Relaxed structures: Mg3LaY2Ag3

In Mg3LaY2Ag3, every Y atom was replaced by Pr or Nd. Each began in the structure of Mg3LaY2Ag3, and the atoms and the lattice relaxed within its symmetry.

Mg3LaY2Ag3 (Amm2), relaxed in PBEsol (VASP):
{"group": "Amm2", "cell": {"a": 3.985, "b": 13.548, "c": 7.847}, "sites": [["Ag", "2a", 0, 0, 0.0035], ["Ag", "4e", 0.5, 0.1714, 0.4975], ["La", "2a", 0, 0, 0.5877], ["Mg", "2b", 0.5, 0, 0.2432], ["Mg", "4e", 0.5, 0.1264, 0.8792], ["Y", "4d", 0, 0.2052, 0.2061]]}

Mg3LaY2Ag3 (Amm2), relaxed in vdW-DF2 (VASP):
{"group": "Amm2", "cell": {"a": 4.12, "b": 13.966, "c": 8.103}, "sites": [["Ag", "2a", 0, 0, 0.0054], ["Ag", "4e", 0.5, 0.1737, 0.4963], ["La", "2a", 0, 0, 0.5889], ["Mg", "2b", 0.5, 0, 0.2418], ["Mg", "4e", 0.5, 0.1262, 0.8799], ["Y", "4d", 0, 0.2046, 0.2058]]}
